Ni2Cu4Al (C2/m)

Ni2Cu4Al was derived from Co2Cu4Al (C2/m; itself made from Cu by substitution) by replacing Co by Ni.

We optimised the atoms and lattice with plane-wave PBEsol in VASP, keeping the symmetry.

Computing times, on virtual CPUs of a shared Intel Xeon server
Method | k-points | One run
PBEsol (VASP) | 14×14×7 | 1.9 min on 8 CPUs
r2SCAN (VASP) | 14×14×7 | 8.4 min on 8 CPUs
One run is the wall time to compute the 7-atom cell from scratch, at fixed geometry with those k-points, plus any analysis of its bands, orbitals and charges, which differs between methods.

The properties listed below are for a state with no moment on Ni. The density of states is a broadened average over interpolated bands, and can be 20% or more from the value at the Fermi level itself.

Property | PBEsol
Formation energy (eV/atom) | −0.145
Volume per atom (Å³) | 11.36
Density of states at E_F (states/eV per atom) | 0.48

It has no band gap in PBEsol. The machine-learned potential SevenNet-l3i5 has no result, as it relaxes the parent to another structure.

{"space_group": "C2/m (No. 12)", "abc_angstrom": [10.465, 2.611, 6.198], "angles": [90, 110.08, 90], "sites": [["Al", "2d", 0, 0.5, 0.5], ["Ni", "4i", 0.2097, 0, 0.6344], ["Cu", "4i", 0.0756, 0, 0.2101], ["Cu", "4i", 0.3555, 0, 0.0729]]}